Crystal record: Zr5C4O (Immm)

The starting structure is a calculated one from the Alexandria database (agm006133058).

r2SCAN: meta-GGA DFT (our DFT code), gave the structure
PBEsol: plane-wave DFT (our DFT code), relaxed for itself
SevenNet-0: machine-learned potential, relaxed for itself
AM05: plane-wave DFT (VASP), relaxed for itself

Computing times, on virtual CPUs of a shared AMD EPYC server
Method | k-points | One run
r2SCAN (our DFT code) | 9×9×9 | 76 s on 1 CPU
PBEsol (our DFT code) | 9×9×9 | 58 s on 1 CPU
AM05 (VASP) | 9×9×9 | not given
OFR2 (VASP) | 9×9×9 | not given
r2SCAN (our DFT code, second run) | 9×9×9 | 50 s on 1 CPU
HSE06 (our DFT code) | 9×9×9 | 44 s on 12 CPUs
SevenNet-0 | n/a | under 1 s on 1 CPU
One run is the wall time to compute the 10-atom cell from scratch, at fixed geometry with those k-points, plus any analysis of its bands, orbitals and charges, which differs between methods.

The formation energy's elemental references include diamond-cubic C. The density of states is a broadened average over interpolated bands, and can be 20% or more from the value at the Fermi level itself.

Formation energy (eV/atom): r2SCAN gives −1.480, PBEsol gives −1.353, SevenNet-0 gives −1.255
Volume per atom (Å³): r2SCAN gives 12.92, PBEsol gives 12.59, SevenNet-0 gives 13.05, AM05 gives 12.57
Bulk modulus (GPa): r2SCAN gives 224, PBEsol gives 230, SevenNet-0 gives 230
Density of states at E_F (states/eV per atom): r2SCAN gives 0.20, PBEsol gives 0.21, AM05 gives 0.21
Shear modulus (GPa): r2SCAN gives 167, PBEsol gives 166, SevenNet-0 gives 128
Debye temperature from elasticity (K): r2SCAN gives 699, PBEsol gives 696, SevenNet-0 gives 618
Highest phonon at Γ (cm⁻¹): PBEsol gives 607, SevenNet-0 gives 578

It has no band gap in r2SCAN, and the states at the Fermi level are mainly Zr d. It has none in HSE06 either.

At 0 K, PBEsol finds no imaginary vibration at the zone centre, though SevenNet-0 finds it unstable, with imaginary vibration at the zone centre (down to 124i cm⁻¹).

The crystal is orthorhombic, Immm (No. 71), with a = 3.320 Å, b = 4.673 Å, c = 16.649 Å. Its sites are C 4j (1/2, 0, 0.0973), 4j (0, 1/2, 0.1972); O 2d (0, 1/2, 0); Zr 2a (0, 0, 0), 4i (0, 0, 0.1998), 4i (0, 0, 0.3933).